Monoclinic CsHTe3 from first principles

CsHTe3 was modelled from CsHS3 (P21) by replacing S by Te.

How was it computed?
r2SCAN: meta-GGA DFT (our DFT code), gave the structure
PBEsol: plane-wave DFT (our DFT code), relaxed for itself
r2SCAN+SOC: meta-GGA DFT (our DFT code), relaxed for itself

Computing times, on virtual CPUs of a shared AMD EPYC server
Method | k-points | One run
r2SCAN (our DFT code) | 5×3×4 | 2.1 min on 1 CPU
PBEsol (our DFT code) | 5×3×4 | 84 s on 1 CPU
r2SCAN+SOC (our DFT code) | 5×3×4 | 2.5 min on 2 CPUs
One run is the wall time to compute the 10-atom cell from scratch, at fixed geometry with those k-points, plus any analysis of its bands, orbitals and charges, which differs between methods.

An atom moved by 1.1 Å as the cell relaxed, so its bonds may not be those that it was built with.

What does the calculation predict?
Property | r2SCAN | PBEsol | r2SCAN+SOC
Band gap (eV) | 1.42 | 0.99 | 1.17
Formation energy (eV/atom) | −0.398 | −0.288 | −0.393
Volume per atom (Å³) | 40.94 | 37.03 | 40.90
Bulk modulus (GPa) | n/a | 7 | n/a
Harmonic-mean electron mass (m_e) | n/a | 0.505 | n/a
Harmonic-mean hole mass (m_e) | n/a | 1.01 | 0.94

In r2SCAN the valence edge is mainly Te p; the conduction edge is mainly Te p. BEEF-vdW in the program VASP has no result, as it relaxes the crystal to another structure. TPSS in the program VASP has no result, as it relaxes the crystal to another structure.

What is known of its stability?
At 0 K, r2SCAN finds a vibration that is very soft or unstable.

Where are the atoms?
The crystal is monoclinic (P21). Its primitive cell in extended XYZ format, in Å:
10
Lattice="5.9638 0 -0.2988 0 9.6281 0 -2.6398 0 7.2614" pbc="T T T"
H 1.663 8.62 0.723
H 1.661 3.806 6.24
Te 4.246 2.853 4.396
Te -0.922 7.668 2.567
Te 0.572 0.207 1.145
Te 2.752 5.021 5.818
Te -0.11 1.88 6.682
Te 3.434 6.695 0.281
Cs 1.078 4.215 2.272
Cs 2.246 9.029 4.691

Cs has 8 Te at 3.88 to 4.19 Å.